Relaxed structures: Pt4SSe7

The amount of As in Pt4SSe7 was varied, by putting it in place of one Se atom (site 5 of 5) in cells of 24 and 12 atoms. In each cell the atoms and the lattice relaxed.

Pt4SSe7 (Pm), relaxed in r2SCAN+rVV10 (VASP):
{"group": "Pm", "cell": {"a": 5.285, "b": 7.418, "c": 6.425, "beta": 90.04}, "sites": [["Pt", "1a", 0.002, 0, 0.0006], ["Pt", "1b", 0.0003, 0.5, 0.9955], ["Pt", "2c", 0.0028, 0.2532, 0.502], ["S", "1b", 0.2233, 0.5, 0.6672], ["Se", "1a", 0.25, 0, 0.668], ["Se", "1a", 0.7617, 0, 0.3364], ["Se", "1b", 0.7545, 0.5, 0.33], ["Se", "2c", 0.2504, 0.2516, 0.166], ["Se", "2c", 0.7508, 0.2492, 0.8332]]}

Pt4SSe7 (Pm), relaxed in optB88-vdW (CP2K):
{"group": "Pm", "cell": {"a": 5.34, "b": 7.53, "c": 6.523, "beta": 90.03}, "sites": [["Pt", "1a", 0.0021, 0, 0.0006], ["Pt", "1b", 0.0003, 0.5, 0.9951], ["Pt", "2c", 0.0031, 0.2535, 0.5022], ["S", "1b", 0.2247, 0.5, 0.6672], ["Se", "1a", 0.2525, 0, 0.6681], ["Se", "1a", 0.7599, 0, 0.3366], ["Se", "1b", 0.7522, 0.5, 0.3298], ["Se", "2c", 0.2528, 0.2518, 0.1659], ["Se", "2c", 0.7482, 0.2492, 0.8332]]}

As substituting for Se (site 5 of 5) in Pt4SSe7 (Pm), 7.14% As, relaxed in r2SCAN+rVV10 (VASP):
24
Lattice="5.0597 0 -6.4521 -5.072 0 -6.4611 -5.0659 7.4621 -0.0045" pbc="T T T"
Se -3.821 5.63 -11.825
As -1.315 0 -10.755
S -1.184 3.741 -10.755
Pt -0.057 1.891 -9.694
Pt -5.123 5.571 -9.699
Se 1.191 0 -8.656
Se -3.76 3.693 -8.567
Se -1.309 1.881 -7.518
Se -6.375 5.581 -7.522
Se -1.306 5.588 -7.538
Pt -0.008 0 -6.463
Pt 5.027 0 -6.458
Pt -5.073 3.724 -6.427
Pt -0.007 3.738 -6.423
Se -3.815 1.832 -5.368
Se 1.313 1.858 -5.384
Se -3.753 5.604 -5.388
Se -1.3 0 -4.314
S -1.178 3.721 -4.298
Pt -0.002 1.887 -3.25
Pt -5.068 5.576 -3.255
Se 1.301 0 -2.245
Se -3.754 3.769 -2.111
Se -1.299 1.874 -1.082

As substituting for Se (site 5 of 5) in Pt4SSe7 (Pm), 7.14% As, relaxed in rev-vdW-DF2 (VASP):
24
Lattice="4.9341 0 -6.5109 -4.9415 0 -6.5164 -4.9378 7.5263 -0.0027" pbc="T T T"
Se -3.681 5.681 -11.93
S -1.178 3.77 -10.852
As -1.319 0 -10.848
Pt -0.047 1.909 -9.782
Pt -4.985 5.618 -9.785
Se 1.199 0 -8.73
Se -3.626 3.728 -8.639
Se -1.308 1.898 -7.589
Se -6.246 5.629 -7.592
Se -1.309 5.634 -7.603
Pt -0.008 0 -6.519
Pt 4.9 0 -6.518
Pt -4.94 3.757 -6.481
Pt -0.002 3.769 -6.478
Se -3.677 1.845 -5.416
Se 1.319 1.87 -5.428
Se -3.619 5.656 -5.43
Se -1.307 0 -4.353
S -1.174 3.756 -4.339
Pt -0.006 1.907 -3.279
Pt -4.944 5.62 -3.282
Se 1.295 0 -2.264
Se -3.622 3.798 -2.125
Se -1.305 1.893 -1.089

As substituting for Se (site 5 of 5) in Pt4SSe7 (Pm), 7.14% As, relaxed in optB88-vdW (CP2K):
24
Lattice="5.1816 0 -6.5436 -5.1929 0 -6.5518 -5.1872 7.5657 -0.0041" pbc="T T T"
Se -3.908 5.707 -11.991
As -1.342 0 -10.907
S -1.205 3.792 -10.907
Pt -0.055 1.92 -9.833
Pt -5.242 5.646 -9.837
Se 1.22 0 -8.777
Se -3.85 3.743 -8.687
Se -1.34 1.91 -7.626
Se -6.527 5.655 -7.63
Se -1.336 5.664 -7.643
Pt -0.012 0 -6.554
Pt 5.15 0 -6.549
Pt -5.193 3.775 -6.516
Pt -0.006 3.79 -6.512
Se 1.341 1.885 -5.46
Se -3.847 5.681 -5.464
Se -3.902 1.859 -5.443
Se -1.333 0 -4.376
S -1.2 3.774 -4.359
Pt -0.005 1.915 -3.296
Pt -5.192 5.651 -3.3
Se 1.324 0 -2.275
Se -3.844 3.823 -2.139
Se -1.33 1.901 -1.095

As substituting for Se (site 5 of 5) in Pt4SSe7 (Pm), 14.3% As, relaxed in r2SCAN+rVV10 (VASP):
12
Lattice="4.9388 0 0.002 -0.0015 0 -6.4766 0 7.4709 0" pbc="T T T"
Pt 0.001 3.735 -6.439
Se 1.274 1.829 -5.377
Se 1.274 5.641 -5.377
As 3.654 0 -4.324
S 3.762 3.735 -4.309
Pt 4.905 1.893 -3.256
Pt 4.905 5.577 -3.256
Se 1.245 0 -2.265
Se 1.33 3.735 -2.083
Se 3.648 1.878 -1.078
Se 3.648 5.593 -1.078
Pt 4.916 0 -0.005

As substituting for Se (site 5 of 5) in Pt4SSe7 (Pm), 14.3% As, relaxed in rev-vdW-DF2 (VASP):
12
Lattice="4.8692 0 -0.0022 0.004 0 -6.5229 0 7.5289 0" pbc="T T T"
Pt 0.007 3.764 -6.483
Se 1.288 1.842 -5.415
Se 1.288 5.687 -5.415
As 3.577 0 -4.359
S 3.695 3.764 -4.346
Pt 4.838 1.912 -3.284
Pt 4.838 5.617 -3.284
Se 1.25 0 -2.28
Se 1.336 3.764 -2.095
Se 3.573 1.892 -1.091
Se 3.573 5.637 -1.091
Pt 4.847 0 -0.009

As substituting for Se (site 5 of 5) in Pt4SSe7 (Pm), 14.3% As, relaxed in optB88-vdW (CP2K):
12
Lattice="5.0762 0 0.0044 -0.0046 0 -6.5671 0 7.5753 0" pbc="T T T"
Pt -0.001 3.788 -6.528
Se 1.301 1.858 -5.454
Se 1.301 5.717 -5.454
As 3.759 0 -4.379
S 3.875 3.788 -4.367
Pt 5.04 1.923 -3.299
Pt 5.04 5.652 -3.299
Se 1.27 0 -2.297
Se 1.363 3.788 -2.111
Se 3.753 1.908 -1.09
Se 3.753 5.668 -1.09
Pt 5.051 0 -0.002
